Computed properties of AlCdPt2In2 (P-4m2)

This crystal was modelled from MgPtIn (F-43m) by replacing 50% of the Mg by Cd in an ordered pattern, then replacing Mg by Al.

Structure relaxed by r2SCAN in a DFT program. Relaxed separately: PBEsol and the machine-learned potential PET-OMAD-S.

Computing times, on virtual CPUs of a shared Intel Xeon server
Method | k-points | One run
r2SCAN | 8×8×6 | 3.6 min on 1 CPU
PBEsol | 8×8×6 | 2.6 min on 1 CPU
r2SCAN+SOC | 8×8×6 | 3.7 min on 2 CPUs
PET-OMAD-S | n/a | under 1 s on 1 CPU
One run is the wall time to compute the 6-atom cell from scratch, at fixed geometry with those k-points, plus any analysis of its bands, orbitals and charges, which differs between methods.

The density of states is a broadened average over interpolated bands, and can be 20% or more from the value at the Fermi level itself.

The crystal is tetragonal (P-4m2). Its primitive cell in fractional coordinates:
a, b, c = 4.433, 4.433, 6.308 Å; α, β, γ = 90°, 90°, 90°
Cd 0 0 0
Al 0.5 0.5 0.5
In 0 0 0.5
In 0.5 0.5 0
Pt 0 0.5 0.7285
Pt 0.5 0 0.2715

Formation energy (eV/atom): r2SCAN gives −0.592, PBEsol gives −0.485, PET-OMAD-S gives −0.467
Volume per atom (Å³): r2SCAN gives 20.66, PBEsol gives 20.35, PET-OMAD-S gives 20.46
Bulk modulus (GPa): PBEsol gives 112, PET-OMAD-S gives 105
Density of states at E_F (states/eV per atom): r2SCAN gives 0.35, PBEsol gives 0.37
Shear modulus (GPa): PBEsol gives 26, PET-OMAD-S gives 22
Debye temperature from elasticity (K): PBEsol gives 195, PET-OMAD-S gives 180
Highest phonon at Γ (cm⁻¹): r2SCAN gives 228, PBEsol gives 231, PET-OMAD-S gives 231

It has no band gap in r2SCAN.

At 0 K, r2SCAN finds no imaginary vibration at the zone centre.